Relaxed structures: WMo3

In WMo3, every W atom was replaced by Ag or Ta. Each began in the structure of WMo3, and the atoms and the lattice relaxed within its symmetry.

AgMo3 (P4/mmm), unstable to distortion according to a learned potential, relaxed in PBE (Quantum ESPRESSO):
{"group": "P4/mmm", "cell": {"a": 3.295, "c": 6.02}, "sites": [["Ag", "1c", 0.5, 0.5, 0], ["Mo", "1d", 0.5, 0.5, 0.5], ["Mo", "2g", 0, 0, 0.2749]]}

TaMo3 (P4/mmm), held on the lattice of WMo3, relaxed in PBE (Quantum ESPRESSO):
{"group": "P4/mmm", "cell": {"a": 3.163, "c": 6.328}, "sites": [["Mo", "1d", 0.5, 0.5, 0.5], ["Mo", "2g", 0, 0, 0.2556], ["Ta", "1c", 0.5, 0.5, 0]]}
